Computed properties of Ta2NbW5 (P-4m2)

The starting structure is that of TaW3 (Fm-3m), with 1/6 of the W replaced by Nb in one ordered arrangement.

Structure relaxed by r2SCAN in our DFT code. Relaxed separately: the hybrid HSE06 (our DFT code) and PBEsol (our DFT code).

Computing times, on virtual CPUs of a shared AMD EPYC server
Method | k-points | One run
r2SCAN (our DFT code) | 8×8×6 | 63 s on 1 CPU
PBEsol (our DFT code) | 8×8×6 | 48 s on 1 CPU
revTPSS (VASP) | 8×8×6 | not given
HSE06 (our DFT code) | 7×7×5 | 54 s on 6 CPUs
PBEsol+DMFT (w2dynamics) | 8×8×6 | not given
One run is the wall time to compute the 8-atom cell from scratch, at fixed geometry with those k-points, plus any analysis of its bands, orbitals and charges, which differs between methods. DMFT's k-points and times are for primitive cells, which can have fewer atoms, and one run covers its bands and all the iterations of its loop.

The resistivity is only the part that phonons cause in a perfect, ordered crystal, by the Boltzmann equation with harmonic phonons and no thermal expansion. In tests, half of 74 compounds measured 1.1 to 2 times r2SCAN's value, or 1.2 to 2.1 times PBEsol's, in part from their defects. A quarter measured more, carbides often several times as much, and a few about a third less than was computed. Spin-orbit coupling is left out, and can matter with Ta or W: in tests with Ta, W, Re, Ir and Pt, leaving it out put the resistivity 4 to 36% low. The mean over directions is the inverse of the mean conductivity, and is near a polycrystal's value. HSE06 tends to make a metal's bands too wide and its moments too large, so a GGA is often nearer to measurement.

Property | r2SCAN | HSE06 | PBEsol
Formation energy (eV/atom) | −0.079 | −0.078 | −0.086
Volume per atom (Å³) | 16.52 | 16.43 | 16.25
Resistivity from phonons at 300 K (mean over directions), in μΩ cm | 4.53 | n/a | 4.29
Bulk modulus (GPa) | n/a | n/a | 277

It has no band gap in r2SCAN. It has none in HSE06 either. Dynamical mean-field theory (PBEsol+DMFT in w2dynamics; U = 3 eV and J = 0.48 eV on Nb d) describes the paramagnet at 600 K. Such results depend on U and J. The paramagnet is a Fermi liquid. It has a mass enhancement of 1.0 and no large unscreened d moment.

At 0 K, r2SCAN finds no imaginary vibration in a supercell of 144 atoms.

{"space_group": "P-4m2 (No. 115)", "abc_angstrom": [4.534, 4.534, 6.426], "angles": [90, 90, 90], "sites": [["Nb", "1c", 0.5, 0.5, 0.5], ["Ta", "2g", 0, 0.5, 0.2479], ["W", "1b", 0.5, 0.5, 0], ["W", "2g", 0.5, 0, 0.2474], ["W", "1d", 0, 0, 0.5], ["W", "1a", 0, 0, 0]]}